Tetragonal Mg2Ni8P from first principles

The starting structure is that of Pt8In2As (P4/mmm), with Pt replaced by Ni, In replaced by Mg, and As replaced by P.

Method
VASP relaxed the atoms and the lattice in PBE, with PBE PAW potentials (Mg, P, Ni_pv), a 520 eV cutoff, Gaussian smearing of 0.1 eV and 7×7×3 k-points along the computed cell's own vectors. The spins are collinear and spin–orbit coupling is left out, so no moment has an orbital part. An atom's moment is the part within a sphere round it, so the atoms' moments needn't add up to the cell's. In a test, a search of spin orders like the one below ended with antiparallel spins for three in four known antiferromagnets, and with parallel ones for seven in eight ferromagnets.

Computing times, on virtual CPUs of a shared server
Method | k-points | Work | Runs | Total CPU time
PBE (VASP) | 7×7×3 | 1 cell of 11 atoms, relaxed | 5 | 2.1 h
A total includes any relaxation, mostly from another method's geometry, and further runs for band edges, spin states, other properties or references, whose cells and meshes can differ.

The PBE formation energy is against the pure elements, each relaxed by the same method, and has no fitted corrections. In a test on known compounds, such values lay typically 0.05 eV per atom from measured enthalpies, and over 0.18 in one case of ten. It doesn't show whether the crystal is stable against other compounds.

Structure
The crystal is tetragonal (P4/mmm). Its 11-atom cell in fractional coordinates:
a, b, c = 3.635, 3.635, 9.978 Å; α, β, γ = 90°, 90°, 90°
Mg 0.5 0.5 0.8151
Mg 0.5 0.5 0.1849
P 0 0 0.5
Ni 0.5 0 0
Ni 0 0.5 0
Ni 0.5 0 0.6297
Ni 0 0.5 0.6297
Ni 0.5 0 0.3703
Ni 0 0.5 0.3703
Ni 0 0 0.8221
Ni 0 0 0.1779

Spin moments in μB, in the same order of atoms:
PBE: −0.01 −0.01 −0.01 0.42 0.42 0.05 0.05 0.05 0.05 0.27 0.27

Results
Net spin moment of the 11-atom cell: PBE gives 1.41 μB
Formation energy: PBE gives −0.230 eV/atom
Volume: PBE gives 11.98 Å³ per atom

In PBE the state given has parallel spins, and no gap or one of under 0.1 eV. Its spins started with sizes of 1.5 μB on Ni. The crystal was first relaxed from a start with parallel spins, and two other patterns of signs were then tried at that geometry. The first state is the one given. The nearest other had antiparallel spins that cancel, and lay within 1 meV per atom of Ni of it, above or below. So small a difference leaves the true order open. The relaxation kept the symmetry of the atoms and their starting spins. Any distortions of under 0.02 Å were then averaged out.